Tetragonal Ce4SbZnSi4 from first principles

This crystal was built from Ce4SnZnGe4 (P4/m; itself made from Ce2InGe2 by substitution) by replacing Sn by Sb, then replacing Ge by Si.

VASP relaxed the cell in PBEsol, with PBE PAW potentials (Si, Zn, Sb, Ce), a 500 eV cutoff, Gaussian smearing of 0.1 eV. A copy was also relaxed with the machine-learned potential PET-OMat-S.

Computing times, on virtual CPUs of a shared server
Method | k-points | One run
PBEsol (VASP) | 4×4×7 | 4.4 min on 8 CPUs
PET-OMat-S | n/a | under 1 s on 1 CPU
One run is the wall time to compute the 10-atom cell from scratch, at fixed geometry with those k-points, plus any analysis of its bands, orbitals and charges, which differs between methods.

The density of states is a broadened average over interpolated bands, and can be 20% or more from the value at the Fermi level itself. The orbitals' densities at the program's own Fermi level add up to more than the PBEsol density of states. Two such values in three are over 10% too low, and some by half. The spins were started parallel, and another order may lie lower.

Property | PBEsol | PET-OMat-S
Formation energy (eV/atom) | −0.601 | −0.597
Spin moment per atom (μB) | 0.17 | n/a
Volume per atom (Å³) | 21.32 | 22.45
Bulk modulus (GPa) | n/a | 60
Density of states at E_F (states/eV per atom) | 1.92 | n/a

It has no band gap in PBEsol, and the states at the Fermi level are mainly Ce f. PBEsol in the program GPAW has no result, as it didn't converge within the allowed steps. LDA in the program GPAW has no result, as it didn't converge within the allowed steps.

At 0 K, PET-OMat-S finds no imaginary vibration in a supercell of 20 atoms.

The crystal is tetragonal (P4/m). Its primitive cell in fractional coordinates:
a, b, c = 7.005, 7.005, 4.345 Å; α, β, γ = 90°, 90°, 90°
Zn 0 0 0
Si 0.6365 0.8987 0
Si 0.3635 0.1013 0
Si 0.8987 0.3635 0
Si 0.1013 0.6365 0
Sb 0.5 0.5 0
Ce 0.3261 0.8181 0.5
Ce 0.8181 0.6739 0.5
Ce 0.1819 0.3261 0.5
Ce 0.6739 0.1819 0.5